Relaxed structures: Mn2CoGa

In Mn2CoGa, one Ga atom in 8 was replaced by Si, Ge or Cd. All runs used one cell of 32 atoms, in which the atoms and the lattice relaxed.

Mn2CoGa (F-43m), spin-polarized, relaxed in r2SCAN:
{"group": "F-43m", "cell": {"a": 5.893}, "sites": [["Co", "4b", 0, 0, 0.5], ["Ga", "4c", 0.25, 0.25, 0.25], ["Mn", "4a", 0, 0, 0], ["Mn", "4d", 0.25, 0.25, 0.75]]}

Si substituting for Ga in Mn2CoGa (F-43m), 1 in 8, spin-polarized, relaxed in r2SCAN:
{"group": "F-43m", "cell": {"a": 11.776}, "sites": [["Co", "16e", 0.1214, 0.1214, 0.8786], ["Co", "16e", 0.125, 0.125, 0.375], ["Ga", "4b", 0, 0, 0.5], ["Ga", "24g", 0.0001, 0.25, 0.75], ["Mn", "4c", 0.25, 0.25, 0.25], ["Mn", "4d", 0.25, 0.25, 0.75], ["Mn", "16e", 0.1241, 0.1241, 0.1241], ["Mn", "16e", 0.1243, 0.1243, 0.6243], ["Mn", "24f", 0, 0, 0.2496], ["Si", "4a", 0, 0, 0]]}

Si substituting for Ga in Mn2CoGa (F-43m), 1 in 8, spin-polarized, relaxed in PBEsol (doubtful):
{"group": "F-43m", "cell": {"a": 11.292}, "sites": [["Co", "16e", 0.1227, 0.1227, 0.8773], ["Co", "16e", 0.1255, 0.1255, 0.3745], ["Ga", "4b", 0, 0, 0.5], ["Ga", "24g", 0.0004, 0.25, 0.25], ["Mn", "4c", 0.25, 0.25, 0.25], ["Mn", "4d", 0.25, 0.25, 0.75], ["Mn", "16e", 0.1226, 0.1226, 0.1226], ["Mn", "16e", 0.1253, 0.1253, 0.6253], ["Mn", "24f", 0, 0, 0.2502], ["Si", "4a", 0, 0, 0]]}

Ge substituting for Ga in Mn2CoGa (F-43m), 1 in 8, spin-polarized, relaxed in r2SCAN:
{"group": "F-43m", "cell": {"a": 11.798}, "sites": [["Co", "16e", 0.1237, 0.1237, 0.8763], ["Co", "16e", 0.1251, 0.1251, 0.3749], ["Ga", "4b", 0, 0, 0.5], ["Ga", "24g", 0.0001, 0.25, 0.75], ["Ge", "4a", 0, 0, 0], ["Mn", "4c", 0.25, 0.25, 0.25], ["Mn", "4d", 0.25, 0.25, 0.75], ["Mn", "16e", 0.1249, 0.1249, 0.6249], ["Mn", "16e", 0.1253, 0.1253, 0.1253], ["Mn", "24f", 0, 0, 0.2505]]}

Ge substituting for Ga in Mn2CoGa (F-43m), 1 in 8, spin-polarized, relaxed in PBEsol (doubtful):
{"group": "F-43m", "cell": {"a": 11.319}, "sites": [["Co", "16e", 0.1243, 0.1243, 0.8757], ["Co", "16e", 0.1253, 0.1253, 0.3747], ["Ga", "4b", 0, 0, 0.5], ["Ga", "24g", 0.0002, 0.25, 0.25], ["Ge", "4a", 0, 0, 0], ["Mn", "4c", 0.25, 0.25, 0.25], ["Mn", "4d", 0.25, 0.25, 0.75], ["Mn", "16e", 0.1242, 0.1242, 0.1242], ["Mn", "16e", 0.1252, 0.1252, 0.6252], ["Mn", "24f", 0, 0, 0.2511]]}
